Relaxed structures: NbCo2

In NbCo2, one Nb atom in 8 was replaced by Fe, Ru or Au. All runs used one cell of 24 atoms, in which the atoms and the lattice relaxed.

Fe substituting for Nb in NbCo2 (Fd-3m), 1 in 8, spin-polarized, relaxed in PBEsol:
{"group": "P-43m", "cell": {"a": 6.615}, "sites": [["Co", "4e", 0.3762, 0.3762, 0.6238], ["Co", "12i", 0.1256, 0.1256, 0.6264], ["Fe", "1a", 0, 0, 0], ["Nb", "3c", 0, 0.5, 0.5], ["Nb", "4e", 0.2362, 0.2362, 0.2362]]}

Fe substituting for Nb in NbCo2 (Fd-3m), 1 in 8, spin-polarized, relaxed in r2SCAN (doubtful):
{"group": "P-43m", "cell": {"a": 6.748}, "sites": [["Co", "4e", 0.3745, 0.3745, 0.6254], ["Co", "12i", 0.1234, 0.1234, 0.6277], ["Fe", "1a", 0, 0, 0], ["Nb", "3c", 0, 0.5, 0.5], ["Nb", "4e", 0.2434, 0.2434, 0.2434]]}

Ru substituting for Nb in NbCo2 (Fd-3m), 1 in 8, spin-polarized, relaxed in PBEsol:
{"group": "P-43m", "cell": {"a": 6.624}, "sites": [["Co", "4e", 0.3767, 0.3767, 0.6233], ["Co", "12i", 0.1266, 0.1266, 0.6249], ["Nb", "3c", 0, 0.5, 0.5], ["Nb", "4e", 0.2364, 0.2364, 0.2364], ["Ru", "1a", 0, 0, 0]]}

Ru substituting for Nb in NbCo2 (Fd-3m), 1 in 8, spin-polarized, relaxed in r2SCAN (doubtful):
{"group": "P-43m", "cell": {"a": 6.76}, "sites": [["Co", "4e", 0.3746, 0.3746, 0.6254], ["Co", "12i", 0.1236, 0.1236, 0.626], ["Nb", "3c", 0, 0.5, 0.5], ["Nb", "4e", 0.2406, 0.2406, 0.2406], ["Ru", "1a", 0, 0, 0]]}

Au substituting for Nb in NbCo2 (Fd-3m), 1 in 8, spin-polarized, relaxed in PBEsol:
{"group": "P-43m", "cell": {"a": 6.644}, "sites": [["Au", "1a", 0, 0, 0], ["Co", "4e", 0.3764, 0.3764, 0.6236], ["Co", "12i", 0.1287, 0.1287, 0.6213], ["Nb", "3c", 0, 0.5, 0.5], ["Nb", "4e", 0.2421, 0.2421, 0.2421]]}

Au substituting for Nb in NbCo2 (Fd-3m), 1 in 8, spin-polarized, relaxed in r2SCAN (doubtful):
{"group": "P-43m", "cell": {"a": 6.783}, "sites": [["Au", "1a", 0, 0, 0], ["Co", "4e", 0.3755, 0.3755, 0.6245], ["Co", "12i", 0.124, 0.124, 0.6255], ["Nb", "3c", 0, 0.5, 0.5], ["Nb", "4e", 0.2448, 0.2448, 0.2448]]}
